Crystal record: Y2Ni3InGe4 (P-4m2)

Y2Ni3InGe4 was derived from Y2Ni3AlGe4 (P-4m2) by replacing Al by In.

The geometry is from r2SCAN (our DFT code, 500 eV cutoff) under symmetry constraints. Values from PBEsol (our DFT code) and the machine-learned potential MACE-MPA-0 follow a separate relaxation.

Computing times, on virtual CPUs of a shared AMD EPYC server
Method | k-points | One run
r2SCAN (our DFT code) | 8×8×3 | 75 s on 1 CPU
r2SCAN (GPAW) | 8×8×3 | not given
PBEsol (our DFT code) | 8×8×3 | 46 s on 1 CPU
r2SCAN+rVV10 (our DFT code) | 8×8×3 | 52 s on 1 CPU
HSE06 (our DFT code) | 8×8×3 | 83 s on 6 CPUs
MACE-MPA-0 | n/a | under 1 s on 1 CPU
PBEsol+DMFT (w2dynamics) | 8×8×4 | not given
One run is the wall time to compute the 10-atom cell from scratch, at fixed geometry with those k-points, plus any analysis of its bands, orbitals and charges, which differs between methods. DMFT's k-points and times are for primitive cells, which can have fewer atoms, and one run covers its bands and all the iterations of its loop.

The properties listed below are for a state with no moment on Ni. The density of states is a broadened average over interpolated bands, and can be 20% or more from the value at the Fermi level itself.

Property | r2SCAN | PBEsol | MACE-MPA-0
Formation energy (eV/atom) | −0.615 | −0.644 | −0.580
Volume per atom (Å³) | 17.13 | 16.80 | 17.52
Bulk modulus (GPa) | n/a | 117 | 103
Density of states at E_F (states/eV per atom) | 0.31 | 0.33 | n/a
Highest phonon at Γ (cm⁻¹) | n/a | 297 | 280

It has no band gap in r2SCAN. It has none in HSE06 either. With 10×10×4 k-points in place of 8×8×3, r2SCAN gives a density of states at E_F of 0.35 states/eV per atom. Dynamical mean-field theory (PBEsol+DMFT in w2dynamics; U = 8.5 eV and J = 0.93 eV on Ni d) describes the paramagnet at 600 K. Such results depend on U and J. The paramagnet is a Fermi liquid. It has a mass enhancement of 1.2 and no large unscreened d moment.

At 0 K, PBEsol finds no imaginary vibration at the zone centre.

The crystal is tetragonal (P-4m2). Its primitive cell in fractional coordinates:
a, b, c = 4.074, 4.074, 10.32 Å; α, β, γ = 90°, 90°, 90°
In 0.5 0.5 0
Ni 0 0 0
Ni 0 0.5 0.6169
Ni 0.5 0 0.3831
Ge 0.5 0.5 0.5
Ge 0 0 0.5
Ge 0 0.5 0.8393
Ge 0.5 0 0.1607
Y 0 0.5 0.269
Y 0.5 0 0.731